Relaxed structures: Al4GaAs5

In Al4GaAs5, every As atom was replaced by N, P or Sb. Each began in the structure of Al4GaAs5, and the atoms and the lattice relaxed within its symmetry.

Al4GaAs5 (I-4), relaxed in LDA (GPAW):
{"group": "I-4", "cell": {"a": 8.911, "c": 5.636}, "sites": [["Al", "8g", 0.1, 0.7999, 0.2497], ["As", "2a", 0, 0, 0], ["As", "8g", 0.1001, 0.2996, 0.4999], ["Ga", "2d", 0, 0.5, 0.75]]}

Al4GaAs5 (I-4), relaxed in PBEsol+D3 (SIESTA):
{"group": "I-4", "cell": {"a": 8.98, "c": 5.679}, "sites": [["Al", "8g", 0.0999, 0.7999, 0.2497], ["As", "2a", 0, 0, 0], ["As", "8g", 0.1001, 0.2997, 0.4999], ["Ga", "2d", 0, 0.5, 0.75]]}

Al4GaN5 (I-4), relaxed in PBEsol+D3 (SIESTA):
{"group": "I-4", "cell": {"a": 6.946, "c": 4.394}, "sites": [["Al", "8g", 0.0994, 0.8012, 0.2498], ["Ga", "2d", 0, 0.5, 0.75], ["N", "2a", 0, 0, 0], ["N", "8g", 0.103, 0.2953, 0.4928]]}

Al4GaP5 (I-4), relaxed in r2SCAN (VASP):
{"group": "I-4", "cell": {"a": 8.647, "c": 5.468}, "sites": [["Al", "8g", 0.1, 0.7999, 0.2498], ["Ga", "2d", 0, 0.5, 0.75], ["P", "2a", 0, 0, 0], ["P", "8g", 0.1, 0.2999, 0.5001]]}

Al4GaP5 (I-4), relaxed in PBEsol+D3 (SIESTA):
{"group": "I-4", "cell": {"a": 8.638, "c": 5.463}, "sites": [["Al", "8g", 0.0999, 0.7998, 0.2499], ["Ga", "2d", 0, 0.5, 0.75], ["P", "2a", 0, 0, 0], ["P", "8g", 0.1, 0.2999, 0.5002]]}

Al4GaSb5 (I-4), relaxed in r2SCAN (VASP):
{"group": "I-4", "cell": {"a": 9.763, "c": 6.175}, "sites": [["Al", "8g", 0.1, 0.7995, 0.2497], ["Ga", "2d", 0, 0.5, 0.75], ["Sb", "2a", 0, 0, 0], ["Sb", "8g", 0.0995, 0.3006, 0.5014]]}

Al4GaSb5 (I-4), relaxed in LDA (GPAW):
{"group": "I-4", "cell": {"a": 9.626, "c": 6.088}, "sites": [["Al", "8g", 0.1, 0.7994, 0.2497], ["Ga", "2d", 0, 0.5, 0.75], ["Sb", "2a", 0, 0, 0], ["Sb", "8g", 0.0994, 0.3008, 0.5019]]}

Al4GaSb5 (I-4), relaxed in PBEsol+D3 (SIESTA):
{"group": "I-4", "cell": {"a": 9.724, "c": 6.15}, "sites": [["Al", "8g", 0.1, 0.7996, 0.2497], ["Ga", "2d", 0, 0.5, 0.75], ["Sb", "2a", 0, 0, 0], ["Sb", "8g", 0.0996, 0.3005, 0.5013]]}

Al4GaP5 (I-4), held on the lattice of Al4GaAs5, relaxed in r2SCAN (VASP):
{"group": "I-4", "cell": {"a": 8.974, "c": 5.676}, "sites": [["Al", "8g", 0.1, 0.8, 0.2498], ["Ga", "2d", 0, 0.5, 0.75], ["P", "2a", 0, 0, 0], ["P", "8g", 0.1002, 0.2995, 0.4995]]}

Al4GaP5 (I-4), held on the lattice of Al4GaAs5, relaxed in PBEsol (VASP):
{"group": "I-4", "cell": {"a": 8.979, "c": 5.679}, "sites": [["Al", "8g", 0.1, 0.7998, 0.2498], ["Ga", "2d", 0, 0.5, 0.75], ["P", "2a", 0, 0, 0], ["P", "8g", 0.1, 0.3, 0.5002]]}

Al4GaP5 (I-4), held on the lattice of Al4GaAs5, relaxed in PBEsol+D3 (SIESTA):
{"group": "I-4", "cell": {"a": 8.98, "c": 5.679}, "sites": [["Al", "8g", 0.1, 0.8, 0.2498], ["Ga", "2d", 0, 0.5, 0.75], ["P", "2a", 0, 0, 0], ["P", "8g", 0.1002, 0.2996, 0.4996]]}
